Relaxed structures: SnSeTe

The amount of As in a sheet of SnSeTe was varied, by putting it in place of one Se atom in cells of 36, 21 and 12 atoms. In each cell the atoms and the in-plane lattice relaxed.

As substituting for Se in a sheet of SnSeTe, 8.33% As, relaxed in PBEsol (GPAW):
36
Lattice="0 13.491 0 -11.6835 -6.7455 0 0 0 16.4238" pbc="T T F"
As 0 0 6.404
Se -5.845 -3.375 6.513
Se -9.734 -3.328 6.483
Se -7.789 0 6.507
Se -3.934 -0.021 6.483
Se -9.699 3.349 6.483
Se -5.839 3.371 6.513
Se -1.949 3.417 6.483
Se -7.75 6.725 6.483
Se -3.895 6.745 6.507
Se 0 6.749 6.513
Se -1.985 10.094 6.483
Sn -9.795 -5.655 7.973
Sn -1.888 1.09 7.973
Sn 0 11.31 7.973
Sn -7.799 -2.25 8.053
Sn -3.883 -2.242 8.057
Sn -9.732 1.134 8.053
Sn -5.836 1.116 8.053
Sn -7.801 4.504 8.057
Sn -3.884 4.496 8.053
Sn 0 4.483 8.057
Sn -5.848 7.862 8.053
Sn -1.951 7.879 8.053
Te -7.872 -4.545 9.846
Te -3.811 2.2 9.846
Te 0 9.09 9.846
Te -9.752 -1.108 9.905
Te -5.848 -1.146 9.905
Te -1.966 -1.135 9.939
Te -7.767 2.254 9.905
Te 0 2.27 9.939
Te -9.718 5.61 9.939
Te -5.836 5.599 9.905
Te -1.931 5.637 9.905
Te -3.916 9 9.905

As substituting for Se in a sheet of SnSeTe, 14.3% As, relaxed in PBEsol (GPAW):
21
Lattice="9.7055 -3.3621 0 -1.9411 10.0862 0 0 0 16.4238" pbc="T T F"
As 0 0 6.431
Se 3.906 -0.041 6.475
Se 7.788 0.042 6.475
Se 1.94 3.393 6.504
Se 5.775 3.362 6.475
Se 0.027 6.709 6.504
Se 3.856 6.708 6.504
Sn 7.819 -2.273 7.991
Sn 1.887 1.089 7.991
Sn 5.823 1.121 7.999
Sn 7.764 4.546 7.991
Sn 0.002 4.475 8.064
Sn 3.888 4.488 8.064
Sn 1.934 7.847 8.064
Te 5.919 -1.143 9.857
Te 3.815 2.17 9.857
Te 7.736 2.335 9.857
Te 1.941 5.603 9.922
Te -0.008 2.279 9.973
Te 5.794 5.578 9.973
Te 0.036 8.953 9.973

As substituting for Se in a sheet of SnSeTe, 25% As, relaxed in PBEsol (GPAW):
12
Lattice="7.738 0 0 -3.869 6.7013 0 0 0 16.4238" pbc="T T F"
As 0 0 6.457
Se -1.931 3.353 6.481
Se 1.931 3.353 6.481
Se 0 6.697 6.481
Sn 1.882 1.087 8.02
Sn 5.856 1.087 8.02
Sn 0 4.468 7.998
Sn 3.869 4.528 8.02
Te 3.869 2.234 9.813
Te 0 2.314 9.97
Te -1.865 5.544 9.97
Te 1.865 5.544 9.97

As substituting for Se in a sheet of SnSeTe, 25% As, relaxed in PBE (Quantum ESPRESSO):
12
Lattice="7.8865 0 0 -3.9433 6.8299 0 0 0 16.4238" pbc="T T F"
As 0 0 6.447
Se -1.962 3.421 6.469
Se 1.962 3.421 6.469
Se 0 6.818 6.469
Sn 1.92 1.109 8.015
Sn 5.966 1.109 8.015
Sn 0 4.553 8.001
Sn 3.943 4.612 8.015
Te 3.943 2.277 9.819
Te 0 2.353 9.987
Te -1.906 5.654 9.987
Te 1.906 5.654 9.987
